Relaxed structures: BaTiNi2Sb2

Films of BaTiNi2Sb2 with (11-20) faces were cut to different thicknesses. Each has the bulk's composition, and bare surfaces. Indices refer to the conventional cell of the ordered crystal (R3m). The in-plane lattice was held at the bulk's, and all atoms relaxed.

The (11-20) surface of BaTiNi2Sb2 (R3m), 4.3 Å film, relaxed in PBEsol (VASP):
12
Lattice="8.7315 -0.0001 0 -2.0768 7.0774 0 0 0 15.1292" pbc="T T F"
Sb 4.081 0.16 6.098
Ba 5.102 5.178 6.233
Ni -0.366 6.283 6.498
Sb -0.579 3.549 6.57
Ti 1.766 1.87 6.931
Ni 3.93 2.422 7.086
Ni 2.892 5.961 8.043
Ti 0.727 5.409 8.199
Sb 0.46 0.01 8.559
Ni 0.672 2.744 8.631
Ba 6.141 1.639 8.897
Sb 3.043 3.699 9.031

The (11-20) surface of BaTiNi2Sb2 (R3m), 6.4 Å film, relaxed in PBEsol (VASP):
18
Lattice="8.7315 -0.0001 0 -2.0768 7.0774 0 0 0 17.2584" pbc="T T F"
Ba 4.991 5.31 6.142
Sb 1.943 6.923 6.22
Sb -0.25 3.674 6.364
Ni -0.442 6.25 6.735
Ti 1.793 1.758 6.793
Ni 3.962 2.25 6.816
Sb 0.229 0.066 8.629
Ba 6.285 2.123 8.629
Ni 0.692 2.725 8.629
Sb 3.095 3.719 8.629
Ti 0.615 5.355 8.629
Ni 2.742 6.223 8.629
Ni 3.962 2.25 10.443
Ti 1.793 1.758 10.465
Ni -0.442 6.25 10.523
Sb -0.25 3.674 10.894
Sb 1.943 6.923 11.039
Ba 4.991 5.31 11.116

The (11-20) surface of BaTiNi2Sb2 (R3m), 8.5 Å film, relaxed in PBEsol (VASP):
24
Lattice="8.7315 -0.0001 0 -2.0768 7.0774 0 0 0 19.3876" pbc="T T F"
Ba 5.036 5.263 6.203
Sb 1.973 7.012 6.191
Sb -0.279 3.638 6.44
Ni -0.344 6.226 6.733
Ti 1.783 1.796 6.84
Ni 3.934 2.338 6.767
Ba 6.156 1.911 8.487
Ni 2.81 6.105 8.471
Sb 0.356 0.088 8.618
Ti 0.663 5.301 8.629
Ni 0.634 2.717 8.733
Sb 3.07 3.609 8.733
Sb 4.108 0.07 10.654
Ni -0.404 6.256 10.655
Ti 1.701 1.763 10.759
Sb -0.682 3.627 10.77
Ni 3.849 2.566 10.917
Ba 5.117 5.45 10.9
Ti 0.745 5.334 12.547
Ni 2.896 5.877 12.621
Ni 0.694 2.687 12.655
Sb 0.759 0.099 12.947
Ba 6.074 1.724 13.185
Sb 3.011 3.473 13.196
